Crystal record: Ti2Co3NiSi3Ge (P1)

This crystal was derived from Hf2Co3NiSi4 (C222; itself made from Co2HfSi2 by substitution) by replacing Hf by Ti, then replacing 25% of the Si by Ge in an ordered pattern.

Method
Our DFT code relaxed the cell in r2SCAN, with our DFT code's soft PAW datasets, plane waves to 500 eV, Gaussian smearing of 0.1 eV. A copy was also relaxed with the hybrid HSE06 (our DFT code), PBEsol (our DFT code) and the machine-learned potential PET-OMat-S.

Computing times, on virtual CPUs of a shared AMD EPYC server
Method | k-points | One run
r2SCAN (our DFT code) | 7×7×6 | 2.2 min on 2 CPUs
r2SCAN (VASP) | 7×7×6 | not given
PBEsol (our DFT code) | 7×7×6 | 2.7 min on 1 CPU
r2SCAN+rVV10 (our DFT code) | 7×7×6 | 2.6 min on 1 CPU
HSE06 (our DFT code) | 7×7×6 | 2.5 min on 6 CPUs
PET-OMat-S | n/a | under 1 s on 1 CPU
One run is the wall time to compute the 10-atom cell from scratch, at fixed geometry with those k-points, plus any analysis of its bands, orbitals and charges, which differs between methods.

The properties listed below are for a state with no moment on Co or Ni. HSE06 tends to make a metal's bands too wide and its moments too large, so a GGA is often nearer to measurement. The density of states is a broadened average over interpolated bands, and can be 20% or more from the value at the Fermi level itself.

Structure
Triclinic, P1 (No. 1), with a = 5.125 Å, b = 5.126 Å, c = 5.525 Å, α = 90.0°, β = 117.6°, γ = 90.1°
Ge (0.384, 0.749, 0.273)
Si (0.625, 0.747, 0.745), (0.884, 0.253, 0.262), (0.112, 0.252, 0.729)
Co (0.497, 0.496, 0.994), (0.996, 0.497, 0.993), (0.996, 0.003, 0.993)
Ni (0.497, 0.004, 0.994)
Ti (0.002, 0.745, 0.505), (0.506, 0.254, 0.511)

Properties
Property | r2SCAN | HSE06 | PBEsol | PET-OMat-S
Formation energy (eV/atom) | −0.490 | −0.409 | −0.609 | −0.532
Volume per atom (Å³) | 12.86 | 12.68 | 12.75 | 13.16
Bulk modulus (GPa) | n/a | n/a | n/a | 166
Density of states within 0.4 eV of E_F (states/eV per atom) | 0.64 | 0.40 | 0.71 | n/a

It has no band gap in r2SCAN, and the states at the Fermi level are mainly Ti d and Co d. It has none in HSE06 either.

Stability
At 0 K, PET-OMat-S finds no imaginary vibration in a supercell of 80 atoms.